BaRhPt2Ga4 (R-3m)

The starting structure is a calculated one from the Alexandria database (agm004790359).

Method
r2SCAN: meta-GGA DFT (our DFT code), gave the structure
PBEsol: plane-wave DFT (our DFT code), relaxed for itself
MACE-MPA-0: machine-learned potential, relaxed for itself
HISS: hybrid DFT (our DFT code), at the r2SCAN geometry

Computing times, on virtual CPUs of a shared AMD EPYC server
Method | k-points | One run
r2SCAN (our DFT code) | 10×10×10 | 2.3 min on 1 CPU
r2SCAN (VASP) | 10×10×10 | not given
PBEsol (our DFT code) | 10×10×10 | 1.8 min on 1 CPU
r2SCAN+SOC (our DFT code) | 10×10×10 | 88 s on 4 CPUs
HSE06 (our DFT code) | 10×10×10 | 67 s on 16 CPUs
HISS (our DFT code) | 10×10×10 | 69 s on 16 CPUs
MACE-MPA-0 | n/a | under 1 s on 1 CPU
One run is the wall time to compute the 8-atom cell from scratch, at fixed geometry with those k-points, plus any analysis of its bands, orbitals and charges, which differs between methods.

HISS tends to make a metal's bands too wide and its moments too large, so a GGA is often nearer to measurement. HISS is a doubly range-separated hybrid on PBE, with exact exchange only at middle range. The density of states is a broadened average over interpolated bands, and can be 20% or more from the value at the Fermi level itself.

Structure
The crystal is trigonal (R-3m). Its primitive cell in POSCAR format:
BaRhPt2Ga4
1.0
-4.2658 0 0
-2.1329 -3.6943 0
2.1329 1.2314 9.7351
Ga Rh Ba Pt
4 1 1 2
Direct
0.135 0.135 0.405
0.865 0.865 0.595
0.4105 0.4105 0.2315
0.5895 0.5895 0.7685
0.5 0.5 0.5
0 0 0
0.2265 0.2265 0.6796
0.7735 0.7735 0.3204

Stability
At 0 K, PBEsol finds no imaginary vibration at the zone centre.

Properties
Property | Method and value
Formation energy (eV/atom) | r2SCAN gives −0.722, PBEsol gives −0.678, MACE-MPA-0 gives −0.664
Volume per atom (Å³) | r2SCAN gives 19.18, PBEsol gives 18.72, MACE-MPA-0 gives 19.78
Bulk modulus (GPa) | PBEsol gives 91, MACE-MPA-0 gives 79
Density of states at E_F (states/eV per atom) | r2SCAN gives 0.46, PBEsol gives 0.48, HISS gives 0.39
Shear modulus (GPa) | PBEsol gives 35, MACE-MPA-0 gives 34
Debye temperature from elasticity (K) | PBEsol gives 234, MACE-MPA-0 gives 231
Highest phonon at Γ (cm⁻¹) | PBEsol gives 200, MACE-MPA-0 gives 174

It has no band gap in r2SCAN. It has none in HSE06 or HISS either.